Ca3MgIn (Cmcm)

The starting structure is a calculated one from the Alexandria database (agm005818041).

How was it computed?
r2SCAN: meta-GGA DFT (VASP), gave the structure
HSE06: hybrid DFT (VASP), at the r2SCAN geometry
PBEsol: plane-wave DFT (VASP), relaxed for itself

Computing times, on virtual CPUs of a shared Intel Xeon server
Method | k-points | One run
r2SCAN (VASP) | 6×6×6 | not given
r2SCAN (GPAW) | 6×6×6 | 26 min on 8 CPUs
PBEsol (VASP) | 6×6×6 | not given
mBEEF (VASP) | 6×6×6 | not given
HSE06 (VASP) | 6×6×6 | not given
HSE12s (VASP) | 6×6×6 | not given
One run is the wall time to compute the 10-atom cell from scratch, at fixed geometry with those k-points, plus any analysis of its bands, orbitals and charges, which differs between methods. HSE06 (VASP) takes its exact exchange from every second k-point along each axis.

HSE06 tends to make a metal's bands too wide and its moments too large, so a GGA is often nearer to measurement. The density of states is a broadened average over interpolated bands, and can be 20% or more from the value at the Fermi level itself.

Where are the atoms?
The crystal is orthorhombic (Cmcm). Its primitive cell in fractional coordinates:
a, b, c = 5.496, 5.498, 10.929 Å; α, β, γ = 90°, 75.44°, 90°
Mg 0.6584 0.75 0.6833
Mg 0.3416 0.25 0.3167
Ca 0.0688 0.75 0.8625
Ca 0.9312 0.25 0.1375
Ca 0.25 0.75 0.5
Ca 0.75 0.25 0.5
Ca 0.4319 0.75 0.1361
Ca 0.5681 0.25 0.8639
In 0.8409 0.75 0.3182
In 0.1591 0.25 0.6818

What is known of its stability?
At 0 K, PBEsol finds no imaginary vibration at the zone centre.

What does the calculation predict?
Property | Method and value
Formation energy (eV/atom) | r2SCAN gives −0.296, PBEsol gives −0.267
Volume per atom (Å³) | r2SCAN gives 31.96, PBEsol gives 30.67
Bulk modulus (GPa) | PBEsol gives 28
Density of states at E_F (states/eV per atom) | r2SCAN gives 0.52, HSE06 gives 0.41, PBEsol gives 0.57
Shear modulus (GPa) | PBEsol gives 18
Debye temperature from elasticity (K) | PBEsol gives 269

It has no band gap in r2SCAN, and the states at the Fermi level are mainly Ca d and In p. It has none in HSE06 or HSE12s either.